Relaxed structures: In3Al3PAs5

In In3Al3PAs5, every In atom was replaced by Ga or Sb. Each began in the structure of In3Al3PAs5, and the atoms and the lattice relaxed within its symmetry.

In3Al3PAs5 (P3m1), relaxed in r2SCAN (GPAW):
{"group": "P3m1", "cell": {"a": 4.138, "c": 20.334}, "sites": [["Al", "1a", 0, 0, 0.3814], ["Al", "1b", "1/3", "2/3", 0.0452], ["Al", "1b", "1/3", "2/3", 0.5321], ["As", "1a", 0, 0, 0.0082], ["As", "1b", "1/3", "2/3", 0.1656], ["As", "1b", "1/3", "2/3", 0.6523], ["As", "1c", "2/3", "1/3", 0.3439], ["As", "1c", "2/3", "1/3", 0.8296], ["In", "1a", 0, 0, 0.8782], ["In", "1c", "2/3", "1/3", 0.2142], ["In", "1c", "2/3", "1/3", 0.7008], ["P", "1a", 0, 0, 0.4984]]}

Ga3Al3PAs5 (P3m1), relaxed in LDA (VASP):
{"group": "P3m1", "cell": {"a": 3.958, "c": 19.361}, "sites": [["Al", "1a", 0, 0, 0.3786], ["Al", "1b", "1/3", "2/3", 0.0419], ["Al", "1b", "1/3", "2/3", 0.5381], ["As", "1a", 0, 0, 0.9995], ["As", "1b", "1/3", "2/3", 0.1681], ["As", "1b", "1/3", "2/3", 0.6643], ["As", "1c", "2/3", "1/3", 0.336], ["As", "1c", "2/3", "1/3", 0.8318], ["Ga", "1a", 0, 0, 0.8738], ["Ga", "1c", "2/3", "1/3", 0.2106], ["Ga", "1c", "2/3", "1/3", 0.7066], ["P", "1a", 0, 0, 0.5006]]}

Ga3Al3PAs5 (P3m1), relaxed in r2SCAN (GPAW):
{"group": "P3m1", "cell": {"a": 3.994, "c": 19.548}, "sites": [["Al", "1a", 0, 0, 0.3786], ["Al", "1b", "1/3", "2/3", 0.042], ["Al", "1b", "1/3", "2/3", 0.5378], ["As", "1a", 0, 0, 0.0002], ["As", "1b", "1/3", "2/3", 0.1678], ["As", "1b", "1/3", "2/3", 0.6636], ["As", "1c", "2/3", "1/3", 0.3365], ["As", "1c", "2/3", "1/3", 0.8319], ["Ga", "1a", 0, 0, 0.8742], ["Ga", "1c", "2/3", "1/3", 0.2107], ["Ga", "1c", "2/3", "1/3", 0.7063], ["P", "1a", 0, 0, 0.5003]]}

Sb3Al3PAs5 (P3m1), unstable to distortion according to a learned potential, relaxed in LDA (VASP):
{"group": "P3m1", "cell": {"a": 3.939, "c": 23.451}, "sites": [["Al", "1a", 0, 0, 0.3906], ["Al", "1b", "1/3", "2/3", 0.0527], ["Al", "1b", "1/3", "2/3", 0.5209], ["As", "1a", 0, 0, 0.0206], ["As", "1b", "1/3", "2/3", 0.1597], ["As", "1b", "1/3", "2/3", 0.6281], ["As", "1c", "2/3", "1/3", 0.3571], ["As", "1c", "2/3", "1/3", 0.826], ["P", "1a", 0, 0, 0.4945], ["Sb", "1a", 0, 0, 0.8886], ["Sb", "1c", "2/3", "1/3", 0.2218], ["Sb", "1c", "2/3", "1/3", 0.6893]]}

Ga3Al3PAs5 (P3m1), held on the lattice of In3Al3PAs5, relaxed in LDA (VASP):
{"group": "P3m1", "cell": {"a": 4.103, "c": 20.129}, "sites": [["Al", "1a", 0, 0, 0.3786], ["Al", "1b", "1/3", "2/3", 0.042], ["Al", "1b", "1/3", "2/3", 0.5381], ["As", "1a", 0, 0, 0.9997], ["As", "1b", "1/3", "2/3", 0.1682], ["As", "1b", "1/3", "2/3", 0.6641], ["As", "1c", "2/3", "1/3", 0.3362], ["As", "1c", "2/3", "1/3", 0.8318], ["Ga", "1a", 0, 0, 0.874], ["Ga", "1c", "2/3", "1/3", 0.2108], ["Ga", "1c", "2/3", "1/3", 0.7065], ["P", "1a", 0, 0, 0.5]]}
